Relaxed structures: ZnGeN2

One point defect at a time was put into ZnGeN2: N vacancy (next to 3 Ge and 1 Zn); Zn vacancy; Ge-on-Zn antisite. The perfect cell has 28 atoms. Its lattice was held, and the atoms relaxed.

A neutral N vacancy (next to 3 Ge and 1 Zn) in ZnGeN2 (R3m), 28-atom cell, relaxed in PBE (VASP):
{"group": "R3", "cell": {"a": 8.529, "c": 15.974}, "sites": [["Ge", "3a", 0, 0, 0.7215], ["Ge", "9b", 0.0479, 0.8129, 0.3844], ["Ge", "9b", 0.1419, 0.4294, 0.7217], ["N", "3a", 0, 0, 0.8343], ["N", "9b", 0.0433, 0.8106, 0.0102], ["N", "9b", 0.0476, 0.8074, 0.4982], ["N", "9b", 0.1418, 0.4277, 0.8356], ["N", "9b", 0.1422, 0.4341, 0.3433], ["Zn", "3a", 0, 0, 0.2064], ["Zn", "9b", 0.0484, 0.8114, 0.878], ["Zn", "9b", 0.1453, 0.4326, 0.2103]]}

A neutral Zn vacancy in ZnGeN2 (R3m), 28-atom cell, spin-polarized, relaxed in PBE (VASP):
{"group": "R3", "cell": {"a": 8.529, "c": 15.974}, "sites": [["Ge", "3a", 0, 0, 0.7205], ["Ge", "9b", 0.0481, 0.8142, 0.3872], ["Ge", "9b", 0.1453, 0.4306, 0.7202], ["N", "3a", 0, 0, 0.3481], ["N", "3a", 0, 0, 0.8346], ["N", "9b", 0.0489, 0.8094, 0.0091], ["N", "9b", 0.0541, 0.8122, 0.5013], ["N", "9b", 0.1409, 0.4282, 0.8325], ["N", "9b", 0.1438, 0.4287, 0.3421], ["Zn", "9b", 0.0526, 0.8083, 0.8764], ["Zn", "9b", 0.1457, 0.4236, 0.2101]]}

A neutral Ge-on-Zn antisite in ZnGeN2 (R3m), 28-atom cell, spin-polarized, relaxed in PBE (VASP):
{"group": "R3", "cell": {"a": 8.529, "c": 15.974}, "sites": [["Ge", "3a", 0, 0, 0.2083], ["Ge", "3a", 0, 0, 0.7217], ["Ge", "9b", 0.0491, 0.8068, 0.3862], ["Ge", "9b", 0.1435, 0.4295, 0.7186], ["N", "3a", 0, 0, 0.335], ["N", "3a", 0, 0, 0.8349], ["N", "9b", 0.0465, 0.8107, 0.0101], ["N", "9b", 0.0496, 0.811, 0.4993], ["N", "9b", 0.144, 0.4318, 0.3441], ["N", "9b", 0.1528, 0.4417, 0.8361], ["Zn", "9b", 0.0451, 0.8088, 0.878], ["Zn", "9b", 0.1466, 0.4318, 0.2111]]}
